Relaxed structures: NdOBr

A uniaxial stress strained NdOBr along [100]. Positive strain is tensile. The atoms and the rest of the lattice relaxed, so that the only stress is the imposed one.

NdOBr (Cmme), spin-polarized, relaxed in PBEsol (VASP):
{"group": "Cmme", "cell": {"a": 5.607, "b": 5.633, "c": 7.492}, "sites": [["Br", "4g", 0, 0.25, 0.3568], ["Nd", "4g", 0, 0.25, 0.8425], ["O", "4a", 0.25, 0, 0]]}

NdOBr (Cmme), -0.75% uniaxial strain along [100], spin-polarized, relaxed in PBEsol (VASP):
{"group": "Cmme", "cell": {"a": 5.59, "b": 5.605, "c": 7.57}, "sites": [["Br", "4g", 0, 0.25, 0.6449], ["Nd", "4g", 0, 0.25, 0.1567], ["O", "4a", 0.25, 0, 0]]}

NdOBr (Cmme), +0.75% uniaxial strain along [100], spin-polarized, relaxed in PBEsol (VASP):
{"group": "Cmme", "cell": {"a": 5.614, "b": 5.675, "c": 7.406}, "sites": [["Br", "4g", 0, 0.25, 0.3584], ["Nd", "4g", 0, 0.25, 0.8417], ["O", "4a", 0.25, 0, 0]]}

NdOBr (Cmme), +1.5% uniaxial strain along [100], spin-polarized, relaxed in PBEsol (VASP):
{"group": "Cmme", "cell": {"a": 5.618, "b": 5.717, "c": 7.334}, "sites": [["Br", "4g", 0, 0.25, 0.3598], ["Nd", "4g", 0, 0.25, 0.841], ["O", "4a", 0.25, 0, 0]]}

NdOBr (Cmme), +1.5% uniaxial strain along [100], other dimensions held, spin-polarized, relaxed in PBEsol (VASP):
{"group": "Cmme", "cell": {"a": 5.607, "b": 5.717, "c": 7.497}, "sites": [["Br", "4g", 0, 0.25, 0.3554], ["Nd", "4g", 0, 0.25, 0.844], ["O", "4a", 0.25, 0, 0]]}
